Relaxed structures: Sr3Ga3Si2TaO14

One point defect at a time was put into Sr3Ga3Si2TaO14: O vacancy (next to 1 Ga and 1 Ta); Ta-on-Ga antisite; Sr interstitial. The perfect cell has 46 atoms. Its lattice was held, and the atoms relaxed.

Sr3Ga3Si2TaO14 (P321), relaxed in PBEsol:
{"group": "P321", "cell": {"a": 8.283, "c": 5.067}, "sites": [["Ga", "3f", 0, 0.7468, 0.5], ["O", "2d", "1/3", "2/3", 0.2203], ["O", "6g", 0.0922, 0.2221, 0.2314], ["O", "6g", 0.1656, 0.692, 0.6735], ["Si", "2d", "1/3", "2/3", 0.5369], ["Sr", "3e", 0, 0.4277, 0], ["Ta", "1a", 0, 0, 0]]}

A neutral O vacancy (next to 1 Ga and 1 Ta) in Sr3Ga3Si2TaO14 (P321), 46-atom cell, relaxed in PBEsol:
45
Lattice="8.2827 0 0 -4.1414 7.173 0 0 0 10.135" pbc="T T T"
Sr 3.57 0.044 0.024
Sr 2.351 4.076 0.045
O -0.018 4.75 1.098
O -2.658 6.44 1.144
O 2.87 6.314 1.2
O 2.644 2.165 1.635
O 5.089 1.23 1.664
O 4.685 3.794 1.651
Ga 0.819 1.72 2.262
Si 4.107 2.395 2.345
Ga 6.171 0.014 2.576
Ga 5.177 5.349 2.562
Si -0.009 4.74 2.709
O 0.566 3.349 3.366
O -1.499 4.962 3.408
O 0.893 5.959 3.385
O 1.392 0.683 3.85
O 4.137 2.401 3.95
O 3.971 5.588 3.912
O 6.877 0.891 4.01
Ta 0.039 0.039 5.05
Sr 3.541 0.039 5.021
Sr 2.345 4.098 5.033
Sr -1.739 3.074 5.056
O 0.027 4.803 6.193
O -2.631 6.562 6.246
O -0.163 1.599 6.279
O 2.952 6.195 6.337
O 5.05 1.164 6.747
O 2.656 2.227 6.742
O 4.77 3.75 6.7
Si 4.16 2.387 7.414
Ga -3.086 5.349 7.519
Ga 6.228 0.004 7.613
Ga 1.053 1.85 7.618
Si 0.009 4.814 7.797
O 0.578 3.422 8.502
O -1.501 4.99 8.463
O 0.92 6.004 8.506
O 1.452 0.759 9.047
O 7.008 0.917 9.047
O 4.174 2.42 9.02
O 4.041 5.544 8.964
Sr 6.478 3.101 10.118
Ta 4.191 7.062 10.106

A neutral Ta-on-Ga antisite in Sr3Ga3Si2TaO14 (P321), 46-atom cell, spin-polarized, relaxed in PBEsol:
{"group": "C2", "cell": {"a": 14.346, "b": 8.283, "c": 10.135, "beta": 90.0}, "sites": [["Ga", "2b", 0, 0.2473, 0.5], ["Ga", "4c", 0.1244, 0.8746, 0.9977], ["Ga", "4c", 0.1269, 0.87, 0.5037], ["O", "4c", 0.0443, 0.8243, 0.1324], ["O", "4c", 0.0486, 0.8191, 0.6404], ["O", "4c", 0.0676, 0.1481, 0.6322], ["O", "4c", 0.0722, 0.1743, 0.1552], ["O", "4c", 0.0812, 0.389, 0.4127], ["O", "4c", 0.084, 0.3911, 0.9213], ["O", "4c", 0.0975, 0.0515, 0.8887], ["O", "4c", 0.1117, 0.0144, 0.369], ["O", "4c", 0.1537, 0.6832, 0.9098], ["O", "4c", 0.1545, 0.6779, 0.4147], ["O", "4c", 0.1654, 0.4945, 0.6397], ["O", "4c", 0.1725, 0.5107, 0.14], ["O", "4c", 0.2347, 0.9321, 0.0863], ["O", "4c", 0.2382, 0.9257, 0.587], ["Si", "4c", 0.1652, 0.4964, 0.4811], ["Si", "4c", 0.169, 0.5042, 0.9821], ["Sr", "4c", 0.0026, 0.5685, 0.2458], ["Sr", "4c", 0.2134, 0.2152, 0.7499], ["Sr", "4c", 0.2196, 0.2066, 0.2594], ["Ta", "2a", 0, 0.2167, 0], ["Ta", "4c", 0.0035, 0.9965, 0.2543]]}

A neutral Sr interstitial in Sr3Ga3Si2TaO14 (P321), 46-atom cell, relaxed in PBEsol:
47
Lattice="8.2827 0 0 -4.1414 7.173 0 0 0 10.135" pbc="T T T"
Sr -0.692 7.154 0.023
O -2.69 6.183 0.964
O 2.803 6.227 1.073
O 4.256 3.594 1.228
O 0.406 4.9 1.261
O -0.475 1.354 1.384
O 2.395 1.94 1.666
Ga -1.539 4.465 1.687
O 4.743 1.001 1.918
Si 3.88 2.379 2.224
Ga 6.39 0.366 2.343
Ga 0.842 1.774 2.599
Sr 4.32 5.326 2.841
Si 0.594 4.91 2.883
O -0.907 5.381 3.401
O 0.751 3.394 3.529
O 1.807 5.818 3.457
O 1.167 0.431 3.838
O 3.969 2.866 3.78
O 6.916 1.059 3.999
Sr -1.792 3.336 4.953
Sr -0.846 7.12 5.027
Ta 8.131 0.24 5.313
Sr 2.323 4.192 5.335
O 4.737 5.458 5.29
O -0.26 1.905 6.217
O -0.102 4.927 6.182
O 2.609 6.425 6.222
O 4.636 0.959 6.739
O 1.338 0.098 6.752
O 2.505 2.6 7.038
O 5.057 3.486 7.064
Ga 5.128 5.419 7.261
Si 4.034 2.279 7.499
Ga 0.903 1.774 7.712
Ga 1.8 7.162 7.661
Si -0.147 4.839 7.792
O -1.617 5.25 8.385
O 0.21 3.391 8.477
O 0.904 5.851 8.572
O 3.97 5.543 8.748
O 7.019 0.849 8.827
O 4.061 2.046 9.082
O 1.343 1.043 9.357
Sr 6.187 2.953 9.552
Sr 2.275 3.932 9.947
Ta 4.178 6.958 10.032
